Relaxed structures from a DFT study of interstitial Cr in C (Fd-3m); neutral

They can include metastable forms, forms that only their symmetry keeps from distorting, and reference structures, such as a clean host or a free molecule. Many lattices were held, and may come from another functional.

A supercell with the defect (64 C and 1 Cr atoms), relaxed in r2SCAN:
65
Lattice="0 0 7.1222 0 -7.1222 0 7.1222 0 0" pbc="T T T"
C 5.582 -4.754 0.449
C 3.991 -3.086 0.447
C 2.24 -1.331 0.443
C 5.768 -1.346 0.394
C 3.987 -6.649 0.463
C 2.279 -4.848 0.493
C 0.447 -3.069 0.475
C 0.626 -6.584 0.677
C 3.119 -2.211 1.333
C 6.677 -2.207 1.331
C 4.914 -0.428 1.309
C 3.123 -5.775 1.375
C 1.341 -3.981 1.36
C 4.873 -3.949 1.394
C 1.379 -0.481 1.359
C 6.805 -5.848 1.502
C 2.246 -6.673 2.25
C 5.811 -6.701 2.242
C 4.002 -4.894 2.249
C 2.232 -3.105 2.237
C 5.788 -3.104 2.239
C 0.446 -1.352 2.219
C 4.016 -1.327 2.211
C 0.462 -4.866 2.277
C 1.36 -5.786 3.136
C 4.884 -5.796 3.105
C 3.115 -4.009 3.131
C 6.678 -4.014 3.133
C 1.333 -2.232 3.119
C 4.896 -2.237 3.1
C 6.686 -0.492 3.096
C 3.114 -0.445 3.107
C 0.476 -6.715 3.964
C 3.974 -6.688 3.985
C 2.231 -4.903 4.021
C 5.771 -4.945 3.994
C 0.439 -3.131 4
C 4.009 -3.125 4.007
C 5.774 -1.381 3.961
C 2.229 -1.34 4.004
C 6.577 -6.006 4.724
C 4.788 -0.514 4.824
C 3.111 -5.785 4.898
C 1.354 -3.993 4.889
C 4.901 -4.024 4.897
C 3.105 -2.236 4.897
C 6.68 -2.248 4.855
C 1.346 -0.451 4.895
C 5.828 -6.977 5.489
C 2.236 -6.666 5.803
C 3.972 -4.875 5.78
C 2.231 -3.098 5.795
C 5.783 -3.088 5.759
C 0.473 -1.38 5.752
C 3.968 -1.351 5.776
C 0.575 -4.714 5.895
C 6.57 -0.62 6.457
Cr 6.621 -5.849 6.651
C 3.113 -3.967 6.684
C 6.694 -3.852 6.672
C 1.35 -2.214 6.679
C 4.867 -2.226 6.665
C 3.118 -0.436 6.679
C 1.466 -5.734 6.758
C 4.734 -5.631 6.786

A supercell with the defect (216 C and 1 Cr atoms), relaxed in r2SCAN:
217
Lattice="0 0 10.6834 0 -10.6834 0 10.6834 0 0" pbc="T T T"
C 2.236 -4.88 0.448
C 5.781 -4.889 0.444
C 9.347 -4.887 0.446
C 0.448 -3.115 0.433
C 4.008 -3.113 0.442
C 7.552 -3.127 0.433
C 9.324 -1.358 0.38
C 2.232 -1.34 0.436
C 5.781 -1.336 0.441
C 4.012 -10.233 0.451
C 7.534 -10.231 0.459
C 2.295 -8.407 0.496
C 5.779 -8.45 0.453
C 9.173 -8.378 0.528
C 4.022 -6.657 0.453
C 0.456 -6.616 0.494
C 7.551 -6.65 0.453
C 0.602 -10.117 0.659
C 4.901 -7.557 1.345
C 3.123 -5.773 1.342
C 6.669 -5.771 1.339
C 1.337 -3.997 1.335
C 4.896 -4 1.334
C 8.452 -4.002 1.329
C 3.119 -2.225 1.331
C 6.675 -2.225 1.326
C 10.236 -2.219 1.306
C 4.896 -0.444 1.337
C 8.466 -0.437 1.31
C 3.148 -9.333 1.365
C 6.653 -9.347 1.358
C 1.349 -7.534 1.369
C 8.432 -7.499 1.404
C 10.239 -5.754 1.363
C 1.368 -0.463 1.357
C 10.302 -9.353 1.494
C 5.776 -10.235 2.237
C 4.022 -8.45 2.246
C 2.235 -6.658 2.244
C 5.787 -6.67 2.232
C 0.447 -4.878 2.237
C 4.009 -4.889 2.228
C 7.564 -4.888 2.228
C 2.227 -3.112 2.222
C 5.786 -3.112 2.221
C 9.346 -3.11 2.211
C 0.442 -1.339 2.219
C 4.007 -1.334 2.223
C 7.572 -1.333 2.21
C 9.357 -10.251 2.255
C 2.254 -10.231 2.253
C 0.455 -8.409 2.286
C 7.551 -8.449 2.253
C 9.346 -6.64 2.262
C 1.351 -9.337 3.144
C 4.897 -9.346 3.129
C 8.453 -9.348 3.127
C 3.123 -7.56 3.13
C 6.669 -7.563 3.132
C 10.239 -7.539 3.149
C 1.338 -5.774 3.128
C 4.897 -5.783 3.12
C 8.454 -5.77 3.133
C 3.117 -4.003 3.115
C 6.674 -4.004 3.112
C 10.238 -3.999 3.113
C 1.334 -2.229 3.109
C 4.895 -2.226 3.11
C 8.457 -2.227 3.102
C 10.237 -0.461 3.126
C 3.127 -0.445 3.124
C 6.676 -0.446 3.108
C 0.449 -10.243 4.01
C 4.009 -10.239 4.011
C 7.561 -10.244 4.003
C 2.236 -8.455 4.023
C 5.781 -8.458 4.014
C 9.346 -8.456 4.016
C 0.447 -6.666 4.024
C 4.009 -6.674 4.014
C 7.564 -6.675 4.015
C 2.229 -4.893 4.009
C 5.786 -4.897 4.006
C 9.345 -4.894 4.009
C 0.444 -3.122 3.997
C 4.006 -3.117 4.002
C 7.564 -3.12 3.996
C 9.346 -1.351 4
C 2.227 -1.339 4
C 5.785 -1.339 3.997
C 3.123 -9.351 4.9
C 6.666 -9.354 4.891
C 10.236 -9.356 4.896
C 1.337 -7.568 4.906
C 4.896 -7.569 4.903
C 8.452 -7.573 4.901
C 3.117 -5.787 4.9
C 6.674 -5.79 4.899
C 10.238 -5.79 4.903
C 1.335 -4.01 4.892
C 4.894 -4.01 4.893
C 8.454 -4.016 4.886
C 3.114 -2.23 4.89
C 6.67 -2.233 4.883
C 10.236 -2.248 4.878
C 1.339 -0.455 4.888
C 8.45 -0.459 4.883
C 4.891 -0.449 4.888
C 9.34 -10.26 5.766
C 2.235 -10.246 5.777
C 5.771 -10.247 5.773
C 0.448 -8.47 5.787
C 4.008 -8.46 5.79
C 7.552 -8.47 5.776
C 2.227 -6.681 5.79
C 5.786 -6.681 5.79
C 9.346 -6.692 5.793
C 0.444 -4.906 5.78
C 4.006 -4.901 5.786
C 7.564 -4.907 5.783
C 2.227 -3.123 5.779
C 5.783 -3.124 5.779
C 9.343 -3.141 5.761
C 0.444 -1.366 5.755
C 7.554 -1.351 5.767
C 4.004 -1.342 5.778
C 8.424 -9.37 6.647
C 8.444 -2.267 6.636
C 6.645 -0.458 6.649
C 10.241 -0.499 6.621
C 1.347 -9.364 6.661
C 4.892 -9.352 6.675
C 3.119 -7.572 6.678
C 6.675 -7.577 6.678
C 10.236 -7.597 6.684
C 1.334 -5.793 6.673
C 4.896 -5.792 6.677
C 8.457 -5.8 6.676
C 3.115 -4.012 6.672
C 6.67 -4.02 6.669
C 10.236 -4.025 6.655
C 1.336 -2.241 6.662
C 4.888 -2.235 6.667
C 3.119 -0.452 6.67
C 0.472 -10.293 7.498
C 7.515 -10.263 7.527
C 9.325 -8.523 7.545
C 0.445 -3.148 7.536
C 9.324 -1.406 7.497
C 4.005 -10.242 7.564
C 2.232 -8.467 7.562
C 5.781 -8.462 7.567
C 0.442 -6.683 7.563
C 4.007 -6.68 7.568
C 7.573 -6.693 7.57
C 2.227 -4.903 7.564
C 5.785 -4.906 7.563
C 9.347 -4.903 7.551
C 4.004 -3.125 7.56
C 7.554 -3.136 7.552
C 2.235 -1.345 7.557
C 5.768 -1.349 7.554
C 10.125 -9.6 8.262
C 1.368 -7.546 8.439
C 10.238 -5.776 8.441
C 1.339 -4.014 8.447
C 8.45 -4.02 8.444
C 6.645 -2.254 8.445
C 10.241 -2.282 8.404
C 1.345 -0.462 8.44
C 8.329 -0.539 8.363
C 6.663 -9.356 8.452
C 3.121 -9.347 8.458
C 4.896 -7.566 8.459
C 8.466 -7.593 8.466
C 3.127 -5.778 8.458
C 6.676 -5.795 8.457
C 4.892 -4.014 8.453
C 3.119 -2.233 8.45
C 4.89 -0.45 8.453
C 9.378 -10.568 9.018
C 5.778 -10.241 9.345
C 9.357 -6.648 9.335
C 0.449 -4.892 9.342
C 4.009 -4.892 9.347
C 7.561 -4.9 9.342
C 2.235 -3.125 9.34
C 5.771 -3.13 9.339
C 9.34 -3.136 9.326
C 0.472 -1.405 9.292
C 7.515 -1.375 9.323
C 4.005 -1.338 9.344
C 2.238 -10.23 9.356
C 4.012 -8.451 9.352
C 7.534 -8.444 9.356
C 5.776 -6.666 9.351
C 2.254 -6.65 9.355
C 0.603 -8.243 9.468
C 10.125 -0.641 9.986
Cr 10.185 -9.423 10.162
C 4.896 -9.345 10.241
C 6.653 -7.545 10.239
C 10.304 -7.409 10.232
C 1.351 -5.759 10.249
C 4.897 -5.773 10.24
C 8.453 -5.776 10.238
C 3.123 -4.002 10.235
C 6.666 -4.012 10.232
C 10.236 -4.007 10.23
C 8.425 -2.255 10.216
C 1.347 -2.242 10.222
C 4.892 -2.228 10.234
C 6.663 -0.451 10.231
C 3.121 -0.445 10.239
C 1.47 -9.278 10.308
C 3.148 -7.537 10.253
C 8.299 -9.213 10.374

A supercell with the defect (64 C and 1 Cr atoms), relaxed in HSE06 with r2SCAN's correction to the forces for the k-mesh:
65
Lattice="0 0 7.0868 0 -7.0868 0 7.0868 0 0" pbc="T T T"
C 3.973 -3.085 0.436
C 5.737 -1.351 0.383
C 2.218 -1.328 0.428
C 3.961 -6.639 0.452
C 2.264 -4.834 0.48
C 5.591 -4.796 0.511
C 0.449 -3.061 0.466
C 0.587 -6.545 0.634
C 1.329 -3.969 1.345
C 3.094 -2.207 1.318
C 6.637 -2.203 1.315
C 1.351 -0.469 1.339
C 4.877 -0.441 1.297
C 3.098 -5.756 1.356
C 4.843 -3.933 1.383
C 6.692 -5.776 1.467
C 5.759 -6.673 2.223
C 2.222 -6.647 2.221
C 3.973 -4.878 2.229
C 2.216 -3.098 2.217
C 5.754 -3.094 2.221
C 0.435 -1.348 2.192
C 3.988 -1.333 2.192
C 0.449 -4.848 2.253
C 1.341 -5.765 3.104
C 4.843 -5.776 3.085
C 3.094 -3.997 3.108
C 6.636 -4 3.112
C 1.318 -2.224 3.09
C 4.864 -2.236 3.078
C 3.086 -0.451 3.08
C 6.644 -0.493 3.067
C 0.471 -6.695 3.924
C 5.738 -1.383 3.931
C 3.944 -6.664 3.956
C 2.217 -4.887 3.987
C 5.736 -4.931 3.964
C 0.435 -3.122 3.966
C 3.988 -3.122 3.982
C 2.213 -1.344 3.971
C 6.536 -5.994 4.682
C 1.349 -3.976 4.846
C 6.644 -2.248 4.821
C 4.751 -0.527 4.787
C 3.094 -5.765 4.87
C 4.877 -4.017 4.873
C 3.086 -2.235 4.863
C 1.335 -0.457 4.857
C 5.795 -6.964 5.439
C 5.758 -3.09 5.727
C 0.471 -1.39 5.706
C 3.944 -1.358 5.738
C 2.22 -6.641 5.76
C 3.96 -4.863 5.76
C 2.222 -3.093 5.755
C 0.585 -4.682 5.856
C 6.537 -0.633 6.408
Cr 6.592 -5.835 6.565
C 3.098 -3.958 6.644
C 6.688 -3.847 6.628
C 1.341 -2.211 6.635
C 4.842 -2.228 6.625
C 3.094 -0.444 6.636
C 1.45 -5.701 6.701
C 4.722 -5.632 6.767

A supercell with the defect (64 C and 1 Cr atoms), relaxed in PBEsol with r2SCAN's correction to the forces for the k-mesh:
65
Lattice="0 0 7.1099 0 -7.1099 0 7.1099 0 0" pbc="T T T"
C 5.561 -4.743 0.424
C 3.979 -3.092 0.436
C 5.753 -1.355 0.388
C 2.233 -1.344 0.432
C 3.976 -6.65 0.45
C 2.27 -4.851 0.48
C 0.442 -3.076 0.463
C 0.629 -6.59 0.667
C 1.331 -3.985 1.347
C 3.108 -2.217 1.322
C 6.658 -2.212 1.322
C 1.375 -0.497 1.349
C 4.899 -0.436 1.299
C 3.111 -5.775 1.362
C 4.856 -3.949 1.384
C 6.794 -5.856 1.491
C 2.238 -6.673 2.234
C 5.796 -6.7 2.227
C 3.991 -4.896 2.234
C 2.224 -3.111 2.222
C 5.774 -3.108 2.225
C 0.441 -1.361 2.206
C 4.005 -1.335 2.196
C 0.458 -4.868 2.26
C 1.351 -5.784 3.119
C 4.87 -5.795 3.089
C 3.103 -4.011 3.115
C 6.659 -4.014 3.118
C 1.324 -2.237 3.105
C 4.88 -2.24 3.086
C 3.103 -0.454 3.092
C 6.668 -0.498 3.085
C 0.473 -6.713 3.946
C 5.76 -1.385 3.947
C 3.963 -6.684 3.966
C 2.222 -4.905 4
C 5.757 -4.942 3.975
C 0.434 -3.134 3.982
C 3.997 -3.128 3.988
C 2.22 -1.348 3.986
C 6.561 -5.995 4.71
C 6.661 -2.25 4.839
C 4.771 -0.522 4.806
C 3.098 -5.785 4.877
C 1.346 -3.994 4.868
C 4.885 -4.023 4.876
C 3.093 -2.241 4.879
C 1.338 -0.458 4.878
C 5.812 -6.97 5.474
C 5.764 -3.09 5.737
C 0.469 -1.387 5.734
C 2.228 -6.668 5.78
C 3.958 -4.877 5.752
C 2.222 -3.104 5.773
C 3.956 -1.359 5.756
C 0.569 -4.719 5.869
C 6.552 -0.626 6.446
Cr 6.606 -5.843 6.639
C 4.852 -2.23 6.645
C 1.456 -5.74 6.735
C 3.101 -3.971 6.661
C 6.668 -3.855 6.652
C 1.341 -2.221 6.658
C 3.107 -0.446 6.658
C 4.717 -5.631 6.759
